Relaxed structures: MgB2H8

Biaxial strain was applied to MgB2H8 in the (100) plane. Positive strain is tensile. Indices refer to the conventional cell of the ordered crystal (P42nm). The atoms and the rest of the lattice relaxed, so that the only stress is the imposed one.

MgB2H8 (P42nm), unstable to distortion according to a learned potential, relaxed in r2SCAN (VASP):
{"group": "P4_2nm", "cell": {"a": 5.77, "c": 5.586}, "sites": [["B", "4c", 0.2357, 0.7643, 0.7414], ["H", "4c", 0.1246, 0.1246, 0.3187], ["H", "4c", 0.2252, 0.7748, 0.5262], ["H", "8d", 0.0467, 0.7012, 0.8146], ["Mg", "2a", 0, 0, 0.0036]]}

MgB2H8 (P42nm), unstable to distortion according to a learned potential, relaxed in PBEsol (Quantum ESPRESSO):
{"group": "P4_2nm", "cell": {"a": 5.738, "c": 5.618}, "sites": [["B", "4c", 0.2368, 0.7632, 0.7418], ["H", "4c", 0.1224, 0.1224, 0.3232], ["H", "4c", 0.2267, 0.7733, 0.5251], ["H", "8d", 0.0445, 0.6981, 0.8128], ["Mg", "2a", 0, 0, 0.0034]]}

MgB2H8 (P42nm), unstable to distortion according to a learned potential, relaxed in r2SCAN+D4 (VASP):
{"group": "P4_2nm", "cell": {"a": 5.743, "c": 5.554}, "sites": [["B", "4c", 0.236, 0.764, 0.7415], ["H", "4c", 0.1242, 0.1242, 0.3208], ["H", "4c", 0.2263, 0.7737, 0.5251], ["H", "8d", 0.0458, 0.7008, 0.8139], ["Mg", "2a", 0, 0, 0.0043]]}

MgB2H8 (P42nm), -1% biaxial strain in the (100) plane, relaxed in r2SCAN (VASP):
{"group": "Pnn2", "cell": {"a": 5.714, "b": 5.838, "c": 5.526}, "sites": [["B", "4c", 0.232, 0.7598, 0.2585], ["H", "4c", 0.0416, 0.7012, 0.1811], ["H", "4c", 0.1285, 0.1209, 0.6792], ["H", "4c", 0.2009, 0.4472, 0.6898], ["H", "4c", 0.2183, 0.7657, 0.476], ["Mg", "2a", 0, 0, 0.9963]]}

MgB2H8 (P42nm), -1% biaxial strain in the (100) plane, relaxed in PBEsol (Quantum ESPRESSO):
{"group": "Pnn2", "cell": {"a": 5.682, "b": 5.808, "c": 5.559}, "sites": [["B", "4c", 0.2353, 0.7607, 0.2582], ["H", "4c", 0.0417, 0.6981, 0.1836], ["H", "4c", 0.1221, 0.1229, 0.6742], ["H", "4c", 0.1977, 0.452, 0.6913], ["H", "4c", 0.2231, 0.7664, 0.4772], ["Mg", "2a", 0, 0, 0.9965]]}

MgB2H8 (P42nm), -0.5% biaxial strain in the (100) plane, relaxed in r2SCAN (VASP):
{"group": "Pnn2", "cell": {"a": 5.743, "b": 5.803, "c": 5.554}, "sites": [["B", "4c", 0.2355, 0.7633, 0.2585], ["H", "4c", 0.0455, 0.7015, 0.1849], ["H", "4c", 0.1245, 0.1247, 0.6797], ["H", "4c", 0.2007, 0.4515, 0.6865], ["H", "4c", 0.225, 0.7723, 0.475], ["Mg", "2a", 0, 0, 0.9964]]}

MgB2H8 (P42nm), -0.5% biaxial strain in the (100) plane, relaxed in PBEsol (Quantum ESPRESSO):
{"group": "Pnn2", "cell": {"a": 5.711, "b": 5.77, "c": 5.587}, "sites": [["B", "4c", 0.2365, 0.7625, 0.2582], ["H", "4c", 0.0433, 0.6984, 0.1863], ["H", "4c", 0.1221, 0.1228, 0.6756], ["H", "4c", 0.1976, 0.454, 0.6883], ["H", "4c", 0.226, 0.7712, 0.4761], ["Mg", "2a", 0, 0, 0.9965]]}

MgB2H8 (P42nm), -0.5% biaxial strain in the (100) plane, relaxed in r2SCAN+D4 (VASP):
{"group": "Pnn2", "cell": {"a": 5.714, "b": 5.777, "c": 5.527}, "sites": [["B", "4c", 0.2348, 0.7624, 0.2585], ["H", "4c", 0.0441, 0.7006, 0.1838], ["H", "4c", 0.1244, 0.1241, 0.678], ["H", "4c", 0.201, 0.4521, 0.6886], ["H", "4c", 0.2235, 0.7694, 0.476], ["Mg", "2a", 0, 0, 0.9956]]}

MgB2H8 (P42nm), +0.5% biaxial strain in the (100) plane, relaxed in r2SCAN (VASP):
{"group": "Pnn2", "cell": {"a": 5.743, "b": 5.801, "c": 5.61}, "sites": [["B", "4c", 0.2355, 0.7646, 0.7414], ["H", "4c", 0.0455, 0.7023, 0.8142], ["H", "4c", 0.1244, 0.1247, 0.3174], ["H", "4c", 0.2002, 0.452, 0.3155], ["H", "4c", 0.2248, 0.7763, 0.5271], ["Mg", "2a", 0, 0, 0.0033]]}

MgB2H8 (P42nm), +0.5% biaxial strain in the (100) plane, relaxed in PBEsol (Quantum ESPRESSO):
{"group": "Pnn2", "cell": {"a": 5.706, "b": 5.768, "c": 5.643}, "sites": [["B", "4c", 0.2362, 0.7631, 0.7417], ["H", "4c", 0.0428, 0.6991, 0.813], ["H", "4c", 0.1224, 0.1223, 0.322], ["H", "4c", 0.1973, 0.4541, 0.3129], ["H", "4c", 0.2256, 0.7737, 0.526], ["Mg", "2a", 0, 0, 0.0033]]}

MgB2H8 (P42nm), +0.5% biaxial strain in the (100) plane, relaxed in r2SCAN+D4 (VASP):
{"group": "Pnn2", "cell": {"a": 5.709, "b": 5.771, "c": 5.582}, "sites": [["B", "4c", 0.2344, 0.7632, 0.7414], ["H", "4c", 0.043, 0.7017, 0.8144], ["H", "4c", 0.1258, 0.1227, 0.3194], ["H", "4c", 0.2002, 0.4518, 0.3138], ["H", "4c", 0.2238, 0.7733, 0.5261], ["Mg", "2a", 0, 0, 0.0043]]}

MgB2H8 (P42nm), +1% biaxial strain in the (100) plane, relaxed in r2SCAN (VASP):
{"group": "Pnn2", "cell": {"a": 5.708, "b": 5.83, "c": 5.638}, "sites": [["B", "4c", 0.2337, 0.7636, 0.7413], ["H", "4c", 0.0427, 0.7028, 0.8154], ["H", "4c", 0.1258, 0.1233, 0.316], ["H", "4c", 0.1997, 0.4496, 0.3149], ["H", "4c", 0.2214, 0.7753, 0.5282], ["Mg", "2a", 0, 0, 0.0032]]}

MgB2H8 (P42nm), +1% biaxial strain in the (100) plane, relaxed in PBEsol (Quantum ESPRESSO):
{"group": "Pnn2", "cell": {"a": 5.668, "b": 5.797, "c": 5.671}, "sites": [["B", "4c", 0.2347, 0.7623, 0.7417], ["H", "4c", 0.0409, 0.6989, 0.8157], ["H", "4c", 0.122, 0.1224, 0.3206], ["H", "4c", 0.1973, 0.4527, 0.3107], ["H", "4c", 0.2212, 0.7715, 0.5271], ["Mg", "2a", 0, 0, 0.0032]]}

MgB2H8 (P42nm), +1% biaxial strain in the (100) plane, other dimensions held, relaxed in r2SCAN (VASP):
{"group": "Pnn2", "cell": {"a": 5.772, "b": 5.83, "c": 5.638}, "sites": [["B", "4c", 0.2344, 0.7642, 0.7414], ["H", "4c", 0.0459, 0.7023, 0.8157], ["H", "4c", 0.1255, 0.1248, 0.3159], ["H", "4c", 0.2014, 0.4509, 0.3149], ["H", "4c", 0.2223, 0.7756, 0.5281], ["Mg", "2a", 0, 0, 0.0028]]}

MgB2H8 (P42nm), +1% biaxial strain in the (100) plane, other dimensions held, relaxed in PBEsol (Quantum ESPRESSO):
{"group": "Pnn2", "cell": {"a": 5.739, "b": 5.797, "c": 5.671}, "sites": [["B", "4c", 0.2357, 0.7629, 0.7418], ["H", "4c", 0.044, 0.6989, 0.8145], ["H", "4c", 0.1227, 0.1229, 0.3206], ["H", "4c", 0.1983, 0.4532, 0.3122], ["H", "4c", 0.2237, 0.773, 0.5271], ["Mg", "2a", 0, 0, 0.0025]]}

MgB2H8 (P42nm), +1% biaxial strain in the (100) plane, other dimensions held, relaxed in r2SCAN+D4 (VASP):
{"group": "Pnn2", "cell": {"a": 5.742, "b": 5.8, "c": 5.61}, "sites": [["B", "4c", 0.2342, 0.7634, 0.7414], ["H", "4c", 0.0449, 0.7013, 0.8163], ["H", "4c", 0.1251, 0.1241, 0.3176], ["H", "4c", 0.2012, 0.4515, 0.3131], ["H", "4c", 0.2217, 0.7731, 0.5271], ["Mg", "2a", 0, 0, 0.0034]]}
